Relaxed structures: RuGe

Hydrostatic pressure was applied to RuGe. The atoms and the lattice relaxed at each pressure.

RuGe (P213), relaxed in BLYP (SIESTA):
{"group": "P2_13", "cell": {"a": 5.026}, "sites": [["Ge", "4a", 0.0834, 0.0834, 0.0834], ["Ru", "4a", 0.1292, 0.6292, 0.8708]]}

RuGe (P213), at 2 GPa, relaxed in r2SCAN (VASP):
{"group": "P2_13", "cell": {"a": 4.84}, "sites": [["Ge", "4a", 0.0866, 0.0866, 0.0866], ["Ru", "4a", 0.1215, 0.6215, 0.8785]]}

RuGe (P213), at 2 GPa, relaxed in LDA (Quantum ESPRESSO):
{"group": "P2_13", "cell": {"a": 4.783}, "sites": [["Ge", "4a", 0.0874, 0.0874, 0.0874], ["Ru", "4a", 0.1196, 0.6196, 0.8804]]}

RuGe (P213), at 2 GPa, relaxed in SCAN (VASP):
{"group": "P2_13", "cell": {"a": 4.813}, "sites": [["Ge", "4a", 0.0866, 0.0866, 0.0866], ["Ru", "4a", 0.1218, 0.6218, 0.8782]]}

RuGe (P213), at 2 GPa, relaxed in BLYP (SIESTA):
{"group": "P2_13", "cell": {"a": 5.002}, "sites": [["Ge", "4a", 0.084, 0.084, 0.084], ["Ru", "4a", 0.128, 0.628, 0.872]]}

RuGe (P213), at 4 GPa, relaxed in r2SCAN (VASP):
{"group": "P2_13", "cell": {"a": 4.824}, "sites": [["Ge", "4a", 0.087, 0.087, 0.087], ["Ru", "4a", 0.1207, 0.6207, 0.8793]]}

RuGe (P213), at 4 GPa, relaxed in LDA (Quantum ESPRESSO):
{"group": "P2_13", "cell": {"a": 4.769}, "sites": [["Ge", "4a", 0.0877, 0.0877, 0.0877], ["Ru", "4a", 0.1188, 0.6188, 0.8812]]}

RuGe (P213), at 4 GPa, relaxed in SCAN (VASP):
{"group": "P2_13", "cell": {"a": 4.799}, "sites": [["Ge", "4a", 0.0869, 0.0869, 0.0869], ["Ru", "4a", 0.121, 0.621, 0.879]]}

RuGe (P213), at 4 GPa, relaxed in BLYP (SIESTA):
{"group": "P2_13", "cell": {"a": 4.975}, "sites": [["Ge", "4a", 0.0847, 0.0847, 0.0847], ["Ru", "4a", 0.1261, 0.6261, 0.8739]]}

RuGe (P213), at 8 GPa, relaxed in r2SCAN (VASP):
{"group": "P2_13", "cell": {"a": 4.795}, "sites": [["Ge", "4a", 0.0877, 0.0877, 0.0877], ["Ru", "4a", 0.119, 0.619, 0.881]]}

RuGe (P213), at 8 GPa, relaxed in LDA (Quantum ESPRESSO):
{"group": "P2_13", "cell": {"a": 4.742}, "sites": [["Ge", "4a", 0.0883, 0.0883, 0.0883], ["Ru", "4a", 0.1174, 0.6174, 0.8826]]}

RuGe (P213), at 8 GPa, relaxed in SCAN (VASP):
{"group": "P2_13", "cell": {"a": 4.77}, "sites": [["Ge", "4a", 0.0876, 0.0876, 0.0876], ["Ru", "4a", 0.1192, 0.6192, 0.8808]]}

RuGe (P213), at 8 GPa, relaxed in BLYP (SIESTA):
{"group": "P2_13", "cell": {"a": 4.936}, "sites": [["Ge", "4a", 0.0854, 0.0854, 0.0854], ["Ru", "4a", 0.1242, 0.6242, 0.8758]]}
